Orthorhombic AuAg2Sb2 from first principles

This crystal was modelled from AuAg2Sn2 (Aea2; itself made from AuSn4 by substitution) by replacing Sn by Sb.

PBEsol: plane-wave DFT (VASP), gave the structure
PET-OMAD-S: machine-learned potential, relaxed for itself

Computing times, on virtual CPUs of a shared server
Method | k-points | One run
PBEsol (VASP) | 5×6×6 | 3.8 min on 1 CPU
r2SCAN (VASP) | 5×6×6 | 4.6 min on 2 CPUs
PET-OMAD-S | n/a | under 1 s on 1 CPU
One run is the wall time to compute the 10-atom cell from scratch, at fixed geometry with those k-points, plus any analysis of its bands, orbitals and charges, which differs between methods.

The cell's proportions changed by 22% as it relaxed. A machine-learned potential finds that this structure, once disturbed, distorts and gains at least 41 meV per atom. The density of states is a broadened average over interpolated bands, and can be 20% or more from the value at the Fermi level itself.

The crystal is orthorhombic (Aea2). Its primitive cell in extended XYZ format, in Å:
10
Lattice="7.1266 0 0 0 3.5241 4.385 0 -3.5241 4.385" pbc="T T T"
Ag 2.454 0.939 7.579
Ag 4.672 -0.939 7.579
Ag 1.109 0.939 3.194
Ag 6.018 -0.939 3.194
Sb 1.089 -1.036 5.304
Sb 6.038 1.036 5.304
Sb 2.475 2.489 5.304
Sb 4.652 -2.489 5.304
Au 0 0 0.191
Au 3.563 0 4.576

Property | PBEsol | PET-OMAD-S
Formation energy (eV/atom) | 0.120 | 0.132
Volume per atom (Å³) | 22.03 | 21.87
Density of states at E_F (states/eV per atom) | 0.31 | n/a

It has no band gap in PBEsol.

At 0 K, PET-OMAD-S finds it unstable, with imaginary vibration at the zone centre (down to 43i cm⁻¹). In PBEsol it is unstable against its elements.